Relaxed structures: LaZn

Films of LaZn with (110) faces were cut to different thicknesses. Each has the bulk's composition, and bare surfaces. The in-plane lattice was held at the bulk's, and all atoms relaxed.

The (110) surface of LaZn (Pm-3m), 5.3 Å film, relaxed in PBE (VASP):
4
Lattice="3.7617 0 0 0 5.3199 0 0 0 15.66" pbc="T T F"
La 0 2.66 6.393
Zn 1.881 0 6.832
Zn 1.881 2.66 8.828
La 0 0 9.267

The (110) surface of LaZn (Pm-3m), 8.0 Å film, relaxed in PBE (VASP):
6
Lattice="3.7617 0 0 0 5.3199 0 0 0 18.3199" pbc="T T F"
Zn 1.881 0 6.619
La 0 2.66 6.586
La 0 0 9.16
Zn 1.881 2.66 9.16
Zn 1.881 0 11.701
La 0 2.66 11.734

The (110) surface of LaZn (Pm-3m), 10.6 Å film, relaxed in PBE (VASP):
8
Lattice="3.7617 0 0 0 5.3199 0 0 0 20.9799" pbc="T T F"
La 0 2.66 6.478
Zn 1.881 0 6.736
Zn 1.881 2.66 8.971
La 0 0 9.331
La 0 2.66 11.649
Zn 1.881 0 12.009
Zn 1.881 2.66 14.244
La 0 0 14.502

The (110) surface of LaZn (Pm-3m), 13.3 Å film, relaxed in PBE (VASP):
10
Lattice="3.7617 0 0 0 5.3199 0 0 0 23.6398" pbc="T T F"
La 0 2.66 6.548
Zn 1.881 0 6.671
Zn 1.881 2.66 9.073
La 0 0 9.231
Zn 1.881 0 11.82
La 0 2.66 11.82
La 0 0 14.409
Zn 1.881 2.66 14.567
Zn 1.881 0 16.969
La 0 2.66 17.092
